Relaxed structures: Sr2GaTaO6

Biaxial strain was applied to Sr2GaTaO6 in the (001) plane. Positive strain is tensile. The atoms and the rest of the lattice relaxed, so that the only stress is the imposed one.

Sr2GaTaO6 (I4/m), relaxed in PBE (VASP):
{"group": "I4/m", "cell": {"a": 5.619, "c": 8.025}, "sites": [["Ga", "2a", 0, 0, 0], ["O", "4e", 0, 0, 0.2511], ["O", "8h", 0.2165, 0.2819, 0.5], ["Sr", "4d", 0, 0.5, 0.25], ["Ta", "2b", 0, 0, 0.5]]}

Sr2GaTaO6 (I4/m), -1% biaxial strain in the (001) plane, relaxed in PBE (VASP):
{"group": "I4/m", "cell": {"a": 5.563, "c": 8.102}, "sites": [["Ga", "2a", 0, 0, 0], ["O", "4e", 0, 0, 0.2526], ["O", "8h", 0.2137, 0.7142, 0], ["Sr", "4d", 0, 0.5, 0.25], ["Ta", "2b", 0, 0, 0.5]]}

Sr2GaTaO6 (I4/m), -0.5% biaxial strain in the (001) plane, relaxed in PBE (VASP):
{"group": "I4/m", "cell": {"a": 5.591, "c": 8.063}, "sites": [["Ga", "2a", 0, 0, 0], ["O", "4e", 0, 0, 0.2518], ["O", "8h", 0.2152, 0.2842, 0.5], ["Sr", "4d", 0, 0.5, 0.25], ["Ta", "2b", 0, 0, 0.5]]}

Sr2GaTaO6 (I4/m), +0.5% biaxial strain in the (001) plane, relaxed in PBE (VASP):
{"group": "I4/m", "cell": {"a": 5.647, "c": 7.99}, "sites": [["Ga", "2a", 0, 0, 0], ["O", "4e", 0, 0, 0.2503], ["O", "8h", 0.2175, 0.2798, 0.5], ["Sr", "4d", 0, 0.5, 0.25], ["Ta", "2b", 0, 0, 0.5]]}

Sr2GaTaO6 (I4/m), +1% biaxial strain in the (001) plane, relaxed in PBE (VASP):
{"group": "I4/m", "cell": {"a": 5.675, "c": 7.956}, "sites": [["Ga", "2a", 0, 0, 0], ["O", "4e", 0, 0, 0.2497], ["O", "8h", 0.2184, 0.2778, 0.5], ["Sr", "4d", 0, 0.5, 0.25], ["Ta", "2b", 0, 0, 0.5]]}

Sr2GaTaO6 (I4/m), +1% biaxial strain in the (001) plane, other dimensions held, relaxed in PBE (VASP):
{"group": "I4/m", "cell": {"a": 5.675, "c": 8.025}, "sites": [["Ga", "2a", 0, 0, 0], ["O", "4e", 0, 0, 0.2507], ["O", "8h", 0.218, 0.2785, 0.5], ["Sr", "4d", 0, 0.5, 0.25], ["Ta", "2b", 0, 0, 0.5]]}
